Crystal record: Sc4Sb2PSe (P4/mmm)

This crystal was built from Sc4As3Se (Pm-3m) by replacing 33.3% of the As by P in an ordered pattern, then replacing As by Sb.

r2SCAN: meta-GGA DFT (our DFT code), gave the structure
HSE06: hybrid DFT (our DFT code), relaxed for itself
PBEsol: plane-wave DFT (our DFT code), relaxed for itself
PET-OMat-S: machine-learned potential, relaxed for itself

Computing times, on virtual CPUs of a shared Intel Xeon server
Method | k-points | One run
r2SCAN (our DFT code) | 7×7×7 | 83 s on 1 CPU
PBEsol (our DFT code) | 7×7×7 | 51 s on 1 CPU
r2SCAN+rVV10 (VASP) | 7×7×7 | not given
MS-PBEl (VASP) | 7×7×7 | not given
HISS (our DFT code) | 6×6×6 | 74 s on 6 CPUs
HSE06 (our DFT code) | 6×6×6 | 68 s on 6 CPUs
PET-OMat-S | n/a | under 1 s on 1 CPU
One run is the wall time to compute the 8-atom cell from scratch, at fixed geometry with those k-points, plus any analysis of its bands, orbitals and charges, which differs between methods.

The formation energy's elemental references include orthorhombic P. HSE06 tends to make a metal's bands too wide and its moments too large, so a GGA is often nearer to measurement. The density of states is a broadened average over interpolated bands, and can be 20% or more from the value at the Fermi level itself.

data_Sc4Sb2PSe
_symmetry_space_group_name_H-M 'P4/mmm'
_symmetry_Int_Tables_number 123
_cell_length_a 5.652
_cell_length_b 5.652
_cell_length_c 5.659
_cell_angle_alpha 90
_cell_angle_beta 90
_cell_angle_gamma 90
loop_
_atom_site_label
_atom_site_fract_x
_atom_site_fract_y
_atom_site_fract_z
Sc1 0 0 0
Sc2 0.5 0.5 0
Sc3 0 0.5 0.5
P1 0 0 0.5
Sb1 0 0.5 0
Se1 0.5 0.5 0.5

At 0 K, PBEsol finds no imaginary vibration at the zone centre.

Property | r2SCAN | HSE06 | PBEsol | PET-OMat-S
Formation energy (eV/atom) | −1.398 | −1.378 | −1.246 | −1.178
Volume per atom (Å³) | 22.60 | 22.41 | 21.76 | 22.73
Bulk modulus (GPa) | 81 | 83 | 83 | 75
Density of states at E_F (states/eV per atom) | 0.26 | 0.22 | 0.28 | n/a
Shear modulus (GPa) | 51 | 53 | 49 | 43
Debye temperature from elasticity (K) | 378 | 382 | 366 | 346

It has no band gap in r2SCAN, and the states at the Fermi level are mainly Sc d. It has none in HISS or HSE06 either.